Cs3Ag2Cl3I2 (I4/mmm)

This crystal was built from Cs3Ag2Cl3Br2 (I4/mmm) by replacing Br by I.

How was it computed?
VASP relaxed the cell in HSE06, with PBE PAW potentials (Cl, Ag, I_GW, Cs_sv), a 450 eV cutoff, Gaussian smearing of 0.02 eV, 25% exact exchange screened at 0.2 1/Å, and energies, forces and stresses corrected to twice the k-points along each axis by r2SCAN's change. A copy was also relaxed with r2SCAN (VASP) and the machine-learned potential PET-OMat-S.

Computing times, on virtual CPUs of a shared Intel Xeon server
Method | k-points | One run
HSE06 (VASP) | 3×3×3 | 5.6 min on 8 CPUs
r2SCAN (VASP) | 5×5×5 | 4.5 min on 2 CPUs
LAK (VASP) | 5×5×5 | 15 min on 1 CPU
mTASK (VASP) | 5×5×5 | 5.8 min on 1 CPU
HSEsol (VASP) | 3×3×3 | 93 s on 16 CPUs
PET-OMat-S | n/a | under 1 s on 1 CPU
One run is the wall time to compute the 10-atom cell from scratch, at fixed geometry with those k-points, plus any analysis of its bands, orbitals and charges, which differs between methods. Semilocal runs correct the energies, forces and stresses of HSE06 (VASP) for a coarse k-mesh, and a single run's time leaves them out.

A machine-learned potential finds that this structure, once disturbed, distorts and gains at least 39 meV per atom. Spin-orbit coupling is left out of the properties listed below, though the crystal holds I. The formation energy's elemental references include the I2 molecule. The HSE06 k-mesh is coarse, which can put its gap about 0.05 eV off.

Where are the atoms?
The crystal is tetragonal (I4/mmm). Its primitive cell in extended XYZ format, in Å:
10
Lattice="0 -5.5279 0 -5.5279 0 0 2.764 -2.764 -13.8275" pbc="T T T"
Cl -2.764 -2.764 0
Cl -2.764 -2.764 -10.526
Cl 0 -5.528 -3.301
I -2.764 -5.528 -6.914
I 0 -2.764 -6.914
Ag -2.764 -2.764 -7.981
Ag 0 -5.528 -5.846
Cs 0 0 0
Cs -2.764 -2.764 -3.583
Cs 0 -5.528 -10.245

What is known of its stability?
At 0 K, PET-OMat-S finds a vibration that is very soft or unstable.

What does the calculation predict?
Property | HSE06 | r2SCAN | PET-OMat-S
Band gap (eV) | 2.25 | 1.55 | n/a
Formation energy (eV/atom) | −1.367 | −1.447 | −1.352
Volume per atom (Å³) | 42.25 | 41.61 | 42.67
Harmonic-mean electron mass (m_e) | n/a | 0.421 | n/a

In HSE06 the gap is indirect. PBEsol in the program VASP disagrees on the band gap, giving 0.93 eV.